Relaxed structures: Cd4S3Se

In Cd4S3Se, one S atom in 12 (site 3 of 3) was replaced by N or As. All runs used one cell of 32 atoms, in which the atoms and the lattice relaxed.

N substituting for S (site 3 of 3) in Cd4S3Se (P3m1), 1 in 12, relaxed in PBEsol (VASP):
{"group": "P3m1", "cell": {"a": 8.242, "c": 13.568}, "sites": [["Cd", "1a", 0, 0, 0.5381], ["Cd", "1a", 0, 0, 0.9986], ["Cd", "1c", "2/3", "1/3", 0.2406], ["Cd", "1c", "2/3", "1/3", 0.7482], ["Cd", "3d", 0.0023, 0.5011, 0.9933], ["Cd", "3d", 0.0023, 0.5012, 0.5129], ["Cd", "3d", 0.146, 0.292, 0.7453], ["Cd", "3d", 0.1668, 0.3336, 0.2444], ["N", "1a", 0, 0, 0.6958], ["S", "1a", 0, 0, 0.1844], ["S", "1c", "2/3", "1/3", 0.9361], ["S", "3d", 0.0016, 0.5008, 0.1815], ["S", "3d", 0.0064, 0.5032, 0.6964], ["S", "3d", 0.1652, 0.3303, 0.9335], ["Se", "1c", "2/3", "1/3", 0.4355], ["Se", "3d", 0.1614, 0.3229, 0.4391]]}

As substituting for S (site 3 of 3) in Cd4S3Se (P3m1), 1 in 12, spin-polarized, relaxed in PBEsol (VASP):
{"group": "P3m1", "cell": {"a": 8.338, "c": 13.74}, "sites": [["As", "1a", 0, 0, 0.6895], ["Cd", "1a", 0, 0, 0.5046], ["Cd", "1a", 0, 0, 0.9967], ["Cd", "1c", "2/3", "1/3", 0.2465], ["Cd", "1c", "2/3", "1/3", 0.7509], ["Cd", "3d", 0.003, 0.5015, 0.5096], ["Cd", "3d", 0.1671, 0.3342, 0.2399], ["Cd", "3d", 0.1673, 0.3347, 0.7572], ["Cd", "3d", 0.5015, 0.0031, 0.9993], ["S", "1a", 0, 0, 0.1821], ["S", "1c", "2/3", "1/3", 0.9363], ["S", "3d", 0.0016, 0.5008, 0.6936], ["S", "3d", 0.168, 0.336, 0.9416], ["S", "3d", 0.5014, 0.0028, 0.1836], ["Se", "1c", "2/3", "1/3", 0.439], ["Se", "3d", 0.1679, 0.3358, 0.4321]]}
